Relaxed structures: MgMn2GeO6

In MgMn2GeO6, every Mg atom was replaced by Cu, Zn, Cd or Hg. Each began in the structure of MgMn2GeO6, and the atoms and the lattice relaxed within its symmetry.

MgMn2GeO6 (R3), spin-polarized, relaxed in r2SCAN (VASP):
{"group": "R3", "cell": {"a": 4.977, "c": 13.874}, "sites": [["Ge", "3a", 0, 0, 0.5158], ["Mg", "3a", 0, 0, 0.0002], ["Mn", "3a", 0, 0, 0.2025], ["Mn", "3a", 0, 0, 0.7217], ["O", "9b", 0.0161, 0.3844, 0.7814], ["O", "9b", 0.0381, 0.6875, 0.2681]]}

MgMn2GeO6 (R3), spin-polarized, relaxed in PBEsol (VASP):
{"group": "R3", "cell": {"a": 4.965, "c": 13.731}, "sites": [["Ge", "3a", 0, 0, 0.5142], ["Mg", "3a", 0, 0, 0.0002], ["Mn", "3a", 0, 0, 0.2038], ["Mn", "3a", 0, 0, 0.7192], ["O", "9b", 0.0183, 0.3764, 0.781], ["O", "9b", 0.0423, 0.6905, 0.2694]]}

CuMn2GeO6 (R3), spin-polarized, relaxed in PBEsol (VASP):
{"group": "R3", "cell": {"a": 4.932, "c": 13.705}, "sites": [["Cu", "3a", 0, 0, 0.0131], ["Ge", "3a", 0, 0, 0.4876], ["Mn", "3a", 0, 0, 0.2867], ["Mn", "3a", 0, 0, 0.7965], ["O", "9b", 0.0181, 0.6322, 0.0604], ["O", "9b", 0.0209, 0.3478, 0.5488]]}

ZnMn2GeO6 (R3), spin-polarized, relaxed in PBEsol (VASP):
{"group": "R3", "cell": {"a": 4.973, "c": 13.811}, "sites": [["Ge", "3a", 0, 0, 0.5145], ["Mn", "3a", 0, 0, 0.2025], ["Mn", "3a", 0, 0, 0.7201], ["O", "9b", 0.0172, 0.3736, 0.7831], ["O", "9b", 0.0452, 0.6948, 0.2703], ["Zn", "3a", 0, 0, 0.9913]]}

CdMn2GeO6 (R3), spin-polarized, relaxed in PBEsol (VASP):
{"group": "R3", "cell": {"a": 5.057, "c": 14.348}, "sites": [["Cd", "3a", 0, 0, 0.0101], ["Ge", "3a", 0, 0, 0.4847], ["Mn", "3a", 0, 0, 0.2783], ["Mn", "3a", 0, 0, 0.7997], ["O", "9b", 0.0133, 0.6068, 0.0658], ["O", "9b", 0.0304, 0.3456, 0.5471]]}

HgMn2GeO6 (R3), spin-polarized, relaxed in PBEsol (VASP):
{"group": "R3", "cell": {"a": 5.08, "c": 14.543}, "sites": [["Ge", "3a", 0, 0, 0.5159], ["Hg", "3a", 0, 0, 0.982], ["Mn", "3a", 0, 0, 0.1985], ["Mn", "3a", 0, 0, 0.7232], ["O", "9b", 0.0102, 0.3596, 0.7886], ["O", "9b", 0.0833, 0.739, 0.2678]]}

CdMn2GeO6 (R3), held on the lattice of MgMn2GeO6, spin-polarized, relaxed in r2SCAN (VASP):
{"group": "R3", "cell": {"a": 4.976, "c": 13.874}, "sites": [["Cd", "3a", 0, 0, 0.9882], ["Ge", "3a", 0, 0, 0.5146], ["Mn", "3a", 0, 0, 0.2005], ["Mn", "3a", 0, 0, 0.7208], ["O", "9b", 0.0103, 0.366, 0.7853], ["O", "9b", 0.0753, 0.7287, 0.2696]]}

CdMn2GeO6 (R3), held on the lattice of MgMn2GeO6, spin-polarized, relaxed in PBEsol (VASP):
{"group": "R3", "cell": {"a": 4.965, "c": 13.73}, "sites": [["Cd", "3a", 0, 0, 0.0132], ["Ge", "3a", 0, 0, 0.4868], ["Mn", "3a", 0, 0, 0.2802], ["Mn", "3a", 0, 0, 0.7984], ["O", "9b", 0.0149, 0.6035, 0.0625], ["O", "9b", 0.0265, 0.3459, 0.5485]]}
